Relaxed structures: HfTaCN

The C and N atoms of HfTaCN were arranged in different patterns on the sites that they share. All patterns used one cell of 16 atoms with 8 of these sites, and the atoms and the lattice relaxed.

HfTaCN (P3m1), P3m1 order with 25% unlike pairs, relaxed in PBEsol (VASP):
{"group": "P3m1", "cell": {"a": 3.047, "c": 5.735}, "sites": [["C", "1b", "1/3", "2/3", 0.0089], ["Hf", "1c", "2/3", "1/3", 0.751], ["N", "1b", "1/3", "2/3", 0.4932], ["Ta", "1c", "2/3", "1/3", 0.2469]]}

HfTaCN (Pmn21), relaxed in PBEsol (VASP):
{"group": "Pmn2_1", "cell": {"a": 3.048, "b": 5.736, "c": 5.278}, "sites": [["C", "2a", 0, 0.7579, 0.8262], ["Hf", "2a", 0, 0.4991, 0.166], ["N", "2a", 0, 0.2418, 0.8404], ["Ta", "2a", 0, 0.001, 0.1674]]}

HfTaCN (P3m1), P3m1 order with 62% unlike pairs, relaxed in PBEsol (VASP):
{"group": "P3m1", "cell": {"a": 6.095, "c": 5.735}, "sites": [["C", "1b", "1/3", "2/3", 0.4937], ["C", "3d", 0.3274, 0.1637, 0.0096], ["Hf", "1a", 0, 0, 0.7534], ["Hf", "3d", 0.5002, 0.0004, 0.751], ["N", "1b", "1/3", "2/3", 0.01], ["N", "3d", 0.3428, 0.1714, 0.4937], ["Ta", "1a", 0, 0, 0.2483], ["Ta", "3d", 0.5001, 0.0003, 0.2501]]}

HfTaCN (Pmm2), relaxed in PBEsol (VASP):
{"group": "Pmm2", "cell": {"a": 3.053, "b": 5.732, "c": 5.271}, "sites": [["C", "2h", 0.5, 0.2584, 0.1645], ["Hf", "1a", 0, 0, 0.3333], ["Hf", "1c", 0.5, 0, 0.8343], ["N", "2g", 0, 0.2568, 0.6687], ["Ta", "1b", 0, 0.5, 0.3292], ["Ta", "1d", 0.5, 0.5, 0.8368]]}
